Relaxed structures: Sc2InN3

In Sc2InN3, every In atom was replaced by Al, Ga or Y. Each began in the structure of Sc2InN3, and the atoms and the lattice relaxed within its symmetry.

Sc2GaN3 (C2/m), relaxed in PBEsol (VASP):
{"group": "C2/m", "cell": {"a": 16.086, "b": 3.112, "c": 5.421, "beta": 108.91}, "sites": [["Ga", "4i", 0.0864, 0, 0.9199], ["N", "2b", 0, 0.5, 0], ["N", "2c", 0, 0, 0.5], ["N", "4i", 0.1639, 0.5, 0.8382], ["N", "4i", 0.167, 0, 0.3328], ["Sc", "4i", 0.0799, 0.5, 0.4065], ["Sc", "4i", 0.2486, 0, 0.7493]]}

Sc2YN3 (C2/m), relaxed in PBEsol (VASP):
{"group": "C2/m", "cell": {"a": 16.927, "b": 3.26, "c": 5.66, "beta": 109.5}, "sites": [["N", "2b", 0, 0.5, 0], ["N", "2c", 0, 0, 0.5], ["N", "4i", 0.1679, 0, 0.9897], ["N", "4i", 0.1718, 0.5, 0.5188], ["Sc", "4i", 0.0851, 0.5, 0.7503], ["Sc", "4i", 0.2486, 0, 0.7543], ["Y", "4i", 0.0855, 0, 0.2538]]}

Sc2YN3 (C2/m), held on the lattice of Sc2InN3, relaxed in PBEsol (VASP):
{"group": "C2/m", "cell": {"a": 16.604, "b": 3.212, "c": 5.56, "beta": 109.14}, "sites": [["N", "2b", 0, 0.5, 0], ["N", "2c", 0, 0, 0.5], ["N", "4i", 0.1679, 0, 0.3461], ["N", "4i", 0.1723, 0.5, 0.8259], ["Sc", "4i", 0.0849, 0.5, 0.4197], ["Sc", "4i", 0.2494, 0, 0.7439], ["Y", "4i", 0.0859, 0, 0.9175]]}
